Crystal record: ZrVSe4 (P4/mmm)

ZrVSe4 was modelled from ZrSnSe4 (P-4m2; itself made from ZrO2 by substitution) by replacing Sn by V.

How was it computed?
GPAW relaxed the cell in PBEsol, with GPAW's PBE PAW data sets, plane waves to 550 eV, Gaussian smearing of 0.1 eV. That geometry also served for r2SCAN (VASP). A copy was also relaxed with the machine-learned potential PET-OMat-S.

Computing times, on virtual CPUs of a shared server
Method | k-points | One run
PBEsol (GPAW) | 8×8×5 | 2.8 min on 4 CPUs
r2SCAN (VASP) | 8×8×5 | not given
PET-OMat-S | n/a | under 1 s on 1 CPU
One run is the wall time to compute the 6-atom cell from scratch, at fixed geometry with those k-points, plus any analysis of its bands, orbitals and charges, which differs between methods.

A machine-learned potential finds that this structure, once disturbed, distorts and gains at least 157 meV per atom. The density of states is a broadened average over interpolated bands, and can be 20% or more from the value at the Fermi level itself. The orbitals' densities at the program's own Fermi level add up to more than the PBEsol density of states. Two such values in three are over 10% too low, and some by half. Bulk ZrVSe4 was computed with parallel spins. At its relaxed geometry under PBEsol, the lower of two antiparallel starts ends within 15 meV per magnetic atom, so the true order is left open.

Where are the atoms?
data_ZrVSe4
_symmetry_space_group_name_H-M 'P4/mmm'
_symmetry_Int_Tables_number 123
_cell_length_a 4.459
_cell_length_b 4.459
_cell_length_c 6.381
_cell_angle_alpha 90
_cell_angle_beta 90
_cell_angle_gamma 90
loop_
_atom_site_label
_atom_site_fract_x
_atom_site_fract_y
_atom_site_fract_z
Se1 0 0.5 0.2386
Zr1 0.5 0.5 0.5
V1 0 0 0

What does the calculation predict?
Formation energy (eV/atom): PBEsol gives −0.696, PET-OMat-S gives −0.672
Spin moment per atom (μB): PBEsol gives 0.32, r2SCAN gives 0.35
Volume per atom (Å³): PBEsol gives 21.14, PET-OMat-S gives 22.10
Bulk modulus (GPa): PET-OMat-S gives 82
Density of states at E_F (states/eV per atom): PBEsol gives 0.47, r2SCAN gives 0.23

It has no band gap in PBEsol, and the states at the Fermi level are mainly V d and Se p.

What is known of its stability?
At 0 K, PET-OMat-S finds it unstable, with imaginary vibration at the zone centre (down to 47i cm⁻¹).